Relaxed structures: LaYO3

In LaYO3, a fraction x of the Y atoms was replaced by Al. Every composition used one cell of 20 atoms with 4 of these sites, and the atoms and the lattice relaxed.

LaYO3 (Pnma), relaxed in r2SCAN (VASP):
{"group": "Pnma", "cell": {"a": 6.087, "b": 8.523, "c": 5.881}, "sites": [["La", "4c", 0.0492, 0.25, 0.4846], ["O", "4c", 0.0599, 0.75, 0.1299], ["O", "8d", 0.1934, 0.5691, 0.6915], ["Y", "4a", 0, 0, 0]]}

La4Y3AlO12 (P-1), relaxed in PBEsol (VASP):
{"group": "P-1", "cell": {"a": 5.698, "b": 5.891, "c": 8.341, "alpha": 90.69, "beta": 90.23, "gamma": 90.19}, "sites": [["Al", "1a", 0, 0, 0], ["La", "2i", 0.0153, 0.445, 0.236], ["La", "2i", 0.4809, 0.955, 0.2337], ["O", "2i", 0.1101, 0.9579, 0.77], ["O", "2i", 0.1905, 0.7247, 0.051], ["O", "2i", 0.1923, 0.6954, 0.4248], ["O", "2i", 0.2722, 0.1908, 0.0491], ["O", "2i", 0.3046, 0.1963, 0.4176], ["O", "2i", 0.3791, 0.45, 0.7514], ["Y", "1b", 0, 0, 0.5], ["Y", "1e", 0.5, 0.5, 0], ["Y", "1h", 0.5, 0.5, 0.5]]}

La2YAlO6 (P21/c), relaxed in PBEsol (VASP):
{"group": "P2_1/c", "cell": {"a": 5.623, "b": 5.711, "c": 9.738, "beta": 124.49}, "sites": [["Al", "2a", 0, 0, 0], ["La", "4e", 0.2366, 0.5411, 0.2491], ["O", "4e", 0.1357, 0.7237, 0.9464], ["O", "4e", 0.2216, 0.1928, 0.9497], ["O", "4e", 0.3278, 0.529, 0.7317], ["Y", "2d", 0.5, 0, 0.5]]}

La4YAl3O12 (P-1), relaxed in PBEsol (VASP):
{"group": "P-1", "cell": {"a": 5.481, "b": 5.523, "c": 7.842, "alpha": 89.96, "beta": 89.42, "gamma": 89.96}, "sites": [["Al", "1a", 0, 0, 0], ["Al", "1b", 0, 0, 0.5], ["Al", "1e", 0.5, 0.5, 0], ["La", "2i", 0.0103, 0.5011, 0.7639], ["La", "2i", 0.4808, 0.0017, 0.2395], ["O", "2i", 0.0106, 0.9319, 0.2425], ["O", "2i", 0.1738, 0.2857, 0.4624], ["O", "2i", 0.2468, 0.2497, 0.0319], ["O", "2i", 0.2497, 0.7516, 0.966], ["O", "2i", 0.2907, 0.8302, 0.5317], ["O", "2i", 0.4988, 0.4355, 0.7715], ["Y", "1h", 0.5, 0.5, 0.5]]}

LaAlO3 (Imma), relaxed in r2SCAN (VASP):
{"group": "Imma", "cell": {"a": 5.355, "b": 7.565, "c": 5.37}, "sites": [["Al", "4a", 0, 0, 0], ["La", "4e", 0, 0.25, 0.4993], ["O", "4e", 0, 0.25, 0.9636], ["O", "8g", 0.25, 0.0185, 0.25]]}
